Relaxed structures: PdAu2

A uniaxial stress strained PdAu2 along [010]. Positive strain is tensile. The atoms and the rest of the lattice relaxed, so that the only stress is the imposed one.

PdAu2 (C2/m), relaxed in r2SCAN (VASP):
{"group": "C2/m", "cell": {"a": 8.933, "b": 4.072, "c": 5.747, "beta": 107.06}, "sites": [["Au", "2a", 0, 0, 0], ["Au", "2c", 0, 0, 0.5], ["Au", "4i", 0.1669, 0.5, 0.3281], ["Pd", "4i", 0.1668, 0.5, 0.8326]]}

PdAu2 (C2/m), relaxed in PBEsol (VASP):
{"group": "C2/m", "cell": {"a": 8.878, "b": 4.017, "c": 5.686, "beta": 107.59}, "sites": [["Au", "2a", 0, 0, 0], ["Au", "2c", 0, 0, 0.5], ["Au", "4i", 0.1668, 0.5, 0.329], ["Pd", "4i", 0.1671, 0.5, 0.8334]]}

PdAu2 (C2/m), -1.2% uniaxial strain along [010], relaxed in r2SCAN (VASP):
{"group": "C2/m", "cell": {"a": 8.998, "b": 4.023, "c": 5.777, "beta": 107.39}, "sites": [["Au", "2a", 0, 0, 0], ["Au", "2c", 0, 0, 0.5], ["Au", "4i", 0.167, 0.5, 0.3284], ["Pd", "4i", 0.1668, 0.5, 0.8329]]}

PdAu2 (C2/m), -1.2% uniaxial strain along [010], relaxed in PBEsol (VASP):
{"group": "C2/m", "cell": {"a": 8.938, "b": 3.969, "c": 5.717, "beta": 107.87}, "sites": [["Au", "2a", 0, 0, 0], ["Au", "2c", 0, 0, 0.5], ["Au", "4i", 0.1669, 0.5, 0.3292], ["Pd", "4i", 0.1671, 0.5, 0.8338]]}

PdAu2 (C2/m), -2.4% uniaxial strain along [010], relaxed in r2SCAN (VASP):
{"group": "C2/m", "cell": {"a": 9.065, "b": 3.974, "c": 5.807, "beta": 107.68}, "sites": [["Au", "2a", 0, 0, 0], ["Au", "2c", 0, 0, 0.5], ["Au", "4i", 0.1671, 0.5, 0.3286], ["Pd", "4i", 0.1668, 0.5, 0.8333]]}

PdAu2 (C2/m), -2.4% uniaxial strain along [010], relaxed in PBEsol (VASP):
{"group": "C2/m", "cell": {"a": 8.999, "b": 3.921, "c": 5.748, "beta": 108.06}, "sites": [["Au", "2a", 0, 0, 0], ["Au", "2c", 0, 0, 0.5], ["Au", "4i", 0.167, 0.5, 0.3294], ["Pd", "4i", 0.1671, 0.5, 0.8341]]}

PdAu2 (C2/m), -3.6% uniaxial strain along [010], relaxed in r2SCAN (VASP):
{"group": "C2/m", "cell": {"a": 9.129, "b": 3.926, "c": 5.839, "beta": 107.89}, "sites": [["Au", "2a", 0, 0, 0], ["Au", "2c", 0, 0, 0.5], ["Au", "4i", 0.1672, 0.5, 0.3288], ["Pd", "4i", 0.1668, 0.5, 0.8336]]}

PdAu2 (C2/m), -3.6% uniaxial strain along [010], relaxed in PBEsol (VASP):
{"group": "C2/m", "cell": {"a": 9.06, "b": 3.873, "c": 5.78, "beta": 108.21}, "sites": [["Au", "2a", 0, 0, 0], ["Au", "2c", 0, 0, 0.5], ["Au", "4i", 0.1671, 0.5, 0.3295], ["Pd", "4i", 0.1671, 0.5, 0.8343]]}

PdAu2 (C2/m), -3.6% uniaxial strain along [010], other dimensions held, relaxed in r2SCAN (VASP):
{"group": "C2/m", "cell": {"a": 8.933, "b": 3.926, "c": 5.747, "beta": 107.06}, "sites": [["Au", "2a", 0, 0, 0], ["Au", "2c", 0, 0, 0.5], ["Au", "4i", 0.167, 0.5, 0.3288], ["Pd", "4i", 0.1669, 0.5, 0.8335]]}

PdAu2 (C2/m), -3.6% uniaxial strain along [010], other dimensions held, relaxed in PBEsol (VASP):
{"group": "C2/m", "cell": {"a": 8.877, "b": 3.873, "c": 5.686, "beta": 107.59}, "sites": [["Au", "2a", 0, 0, 0], ["Au", "2c", 0, 0, 0.5], ["Au", "4i", 0.167, 0.5, 0.3296], ["Pd", "4i", 0.1672, 0.5, 0.8343]]}
